Relaxed structures: Mg2Ir5CoB2

One point defect at a time was put into Mg2Ir5CoB2: Co vacancy; Ir vacancy (4-fold site); H interstitial. The perfect cell has 40 atoms. Its lattice was held, and the atoms relaxed.

Mg2Ir5CoB2 (P4/mbm), spin-polarized, relaxed in r2SCAN:
{"group": "P4/mbm", "cell": {"a": 9.379, "c": 2.899}, "sites": [["B", "4g", 0.1264, 0.3736, 0], ["Co", "2a", 0, 0, 0], ["Ir", "2c", 0, 0.5, 0.5], ["Ir", "8j", 0.0711, 0.2142, 0.5], ["Mg", "4g", 0.1766, 0.6766, 0]]}

A neutral Co vacancy in Mg2Ir5CoB2 (P4/mbm), 40-atom cell, spin-polarized, relaxed in r2SCAN:
{"group": "P4/m", "cell": {"a": 9.379, "c": 5.798}, "sites": [["B", "4j", 0.1242, 0.3703, 0], ["B", "4k", 0.1202, 0.3629, 0.5], ["Co", "1b", 0, 0, 0.5], ["Co", "1c", 0.5, 0.5, 0], ["Co", "1d", 0.5, 0.5, 0.5], ["Ir", "4i", 0, 0.5, 0.2497], ["Ir", "8l", 0.0682, 0.2091, 0.248], ["Ir", "8l", 0.2848, 0.4271, 0.2511], ["Mg", "4j", 0.1757, 0.6775, 0], ["Mg", "4k", 0.1754, 0.6771, 0.5]]}

A neutral Co vacancy in Mg2Ir5CoB2 (P4/mbm), 40-atom cell, spin-polarized, relaxed in PBEsol:
{"group": "P4/m", "cell": {"a": 9.34, "c": 5.76}, "sites": [["B", "4j", 0.1245, 0.3704, 0], ["B", "4k", 0.1209, 0.3631, 0.5], ["Co", "1b", 0, 0, 0.5], ["Co", "1c", 0.5, 0.5, 0], ["Co", "1d", 0.5, 0.5, 0.5], ["Ir", "4i", 0, 0.5, 0.2496], ["Ir", "8l", 0.0676, 0.2081, 0.2478], ["Ir", "8l", 0.2854, 0.4279, 0.2513], ["Mg", "4j", 0.1767, 0.6768, 0], ["Mg", "4k", 0.1757, 0.6769, 0.5]]}

A neutral Ir vacancy (4-fold site) in Mg2Ir5CoB2 (P4/mbm), 40-atom cell, spin-polarized, relaxed in r2SCAN:
{"group": "Cmmm", "cell": {"a": 13.264, "b": 13.264, "c": 5.798}, "sites": [["B", "8n", 0, 0.1265, 0.2542], ["B", "8o", 0.1284, 0.5, 0.2544], ["Co", "8m", 0.25, 0.25, 0.2297], ["Ir", "2a", 0, 0, 0], ["Ir", "2c", 0, 0.5, 0.5], ["Ir", "2d", 0, 0, 0.5], ["Ir", "8p", 0.1045, 0.1804, 0], ["Ir", "8p", 0.1695, 0.3956, 0], ["Ir", "8q", 0.1084, 0.1802, 0.5], ["Ir", "8q", 0.1759, 0.3903, 0.5], ["Mg", "8n", 0, 0.3276, 0.2484], ["Mg", "8o", 0.1773, 0, 0.2507]]}

A neutral Ir vacancy (4-fold site) in Mg2Ir5CoB2 (P4/mbm), 40-atom cell, spin-polarized, relaxed in PBEsol:
{"group": "Cmmm", "cell": {"a": 13.209, "b": 13.209, "c": 5.76}, "sites": [["B", "8n", 0, 0.1269, 0.255], ["B", "8o", 0.1273, 0.5, 0.2541], ["Co", "8m", 0.25, 0.25, 0.2271], ["Ir", "2a", 0, 0, 0], ["Ir", "2c", 0, 0.5, 0.5], ["Ir", "2d", 0, 0, 0.5], ["Ir", "8p", 0.1051, 0.1803, 0], ["Ir", "8p", 0.1705, 0.3951, 0], ["Ir", "8q", 0.1095, 0.1804, 0.5], ["Ir", "8q", 0.1765, 0.3894, 0.5], ["Mg", "8n", 0, 0.328, 0.2477], ["Mg", "8o", 0.1776, 0, 0.2507]]}

A neutral H interstitial in Mg2Ir5CoB2 (P4/mbm), 40-atom cell, spin-polarized, relaxed in r2SCAN:
41
Lattice="0 0 5.7978 9.3789 0 0 0 9.3789 0" pbc="T T T"
Co 9.373 0.016 0
B 5.849 1.195 0
Mg 3.019 1.628 0
Mg 7.705 3.049 0
B 1.193 3.524 0
Co 4.688 4.687 0
B 8.195 5.844 0
Mg 1.687 6.322 0
Mg 6.34 7.737 0
B 3.503 8.198 0
Ir 7.357 0.683 1.44
Ir 0.661 2.017 1.439
Ir 2.694 3.993 1.444
Ir 6.695 5.362 1.448
Ir 4.059 6.704 1.443
Ir 8.716 7.362 1.429
Ir 2.013 8.692 1.448
Ir 4.684 0.003 1.454
Ir 5.335 2.681 1.452
Ir 0.007 4.691 1.452
Co 9.356 0.092 2.899
B 5.874 1.187 2.899
Mg 3.009 1.631 2.899
Mg 7.72 3.032 2.899
B 1.191 3.493 2.899
Co 4.69 4.691 2.899
B 8.172 5.835 2.899
Mg 1.793 6.214 2.899
Mg 6.359 7.74 2.899
H 0.302 7.765 2.899
B 3.503 8.187 2.899
Ir 4.684 0.003 4.344
Ir 5.335 2.681 4.345
Ir 0.007 4.691 4.345
Ir 6.695 5.362 4.349
Ir 7.357 0.683 4.358
Ir 0.661 2.017 4.359
Ir 2.694 3.993 4.353
Ir 4.059 6.704 4.355
Ir 8.716 7.362 4.369
Ir 2.013 8.692 4.35

A neutral H interstitial in Mg2Ir5CoB2 (P4/mbm), 40-atom cell, spin-polarized, relaxed in PBEsol:
41
Lattice="0 0 5.7602 9.3403 0 0 0 9.3403 0" pbc="T T T"
Co 9.335 0.009 0
B 5.834 1.191 0
Mg 3.008 1.627 0
Mg 7.679 3.023 0
B 1.183 3.501 0
Co 4.67 4.667 0
B 8.158 5.822 0
Mg 1.672 6.302 0
Mg 6.309 7.695 0
B 3.486 8.161 0
Ir 4.664 0 1.443
Ir 7.332 0.663 1.436
Ir 0.654 2 1.434
Ir 5.311 2.675 1.442
Ir 2.687 3.984 1.432
Ir 0.005 4.669 1.444
Ir 6.661 5.326 1.441
Ir 4.041 6.668 1.433
Ir 8.675 7.338 1.417
Ir 1.996 8.667 1.438
Co 9.318 0.085 2.88
B 5.845 1.187 2.88
Mg 3.003 1.631 2.88
Mg 7.685 3.015 2.88
B 1.191 3.48 2.88
Co 4.667 4.671 2.88
B 8.143 5.824 2.88
Mg 1.775 6.193 2.88
Mg 6.326 7.696 2.88
H 0.361 7.809 2.88
B 3.491 8.148 2.88
Ir 4.664 0 4.318
Ir 7.332 0.663 4.325
Ir 0.654 2 4.327
Ir 5.311 2.675 4.318
Ir 2.687 3.984 4.328
Ir 0.005 4.669 4.316
Ir 6.661 5.326 4.319
Ir 4.041 6.668 4.327
Ir 8.675 7.338 4.343
Ir 1.996 8.667 4.322
